Relaxed structures: Si2CGe

The amount of Ga in Si2CGe was varied, by putting it in place of one Si atom in cells of 32, 16 and 8 atoms. In each cell the atoms and the lattice relaxed.

Ga substituting for Si in Si2CGe (P-4m2), 6.25% Ga, relaxed in PBE (GPAW):
{"group": "Fmm2", "cell": {"a": 12.91, "b": 14.418, "c": 10.54}, "sites": [["C", "8c", 0, 0.1255, 0.8851], ["C", "8c", 0, 0.1393, 0.3641], ["C", "16e", 0.2473, 0.1249, 0.3784], ["Ga", "4a", 0, 0, 0.4341], ["Ge", "8d", 0.1037, 0, 0.6448], ["Ge", "8d", 0.1358, 0, 0.1282], ["Ge", "16e", 0.1287, 0.2463, 0.6316], ["Si", "4a", 0, 0, 0.9751], ["Si", "8b", 0.25, 0.25, 0.4604], ["Si", "8c", 0, 0.2488, 0.9671], ["Si", "8d", 0.2298, 0, 0.4668], ["Si", "16e", 0.1248, 0.1255, 0.7842], ["Si", "16e", 0.1266, 0.127, 0.2702]]}

Ga substituting for Si in Si2CGe (P-4m2), 12.5% Ga, relaxed in PBE (GPAW):
16
Lattice="-6.4381 0 0 0 -7.2484 0 3.219 -3.6242 5.2964" pbc="T T T"
C -4.829 -5.576 0.03
C -4.829 -1.672 0.03
Si -3.215 -5.474 1.04
Si -0.004 -5.474 1.04
Si -3.215 -1.774 1.04
Si -0.004 -1.774 1.04
Ge -3.244 -3.624 2.525
Ge 0.025 -3.624 2.525
Ge -3.144 -7.248 2.56
Ge -0.075 -7.248 2.56
Si 1.61 -7.248 4.294
Si -1.61 -3.624 4.343
Si 1.61 -3.624 4.374
Ga -1.61 -7.248 4.464
C 1.61 -9.042 5.252
C 1.61 -5.455 5.252

Ga substituting for Si in Si2CGe (P-4m2), 25% Ga, relaxed in PBE (GPAW):
8
Lattice="-3.2003 -3.6403 0 -3.2003 3.6403 0 0 3.6403 -5.3874" pbc="T T T"
C -1.6 1.947 -5.365
C -1.6 5.334 -5.365
Si -3.2 1.82 -4.322
Si -3.2 5.461 -4.322
Ge -3.113 0 -2.828
Ge -3.288 3.64 -2.828
Ga -4.801 0 -0.973
Si -1.6 0 -0.932
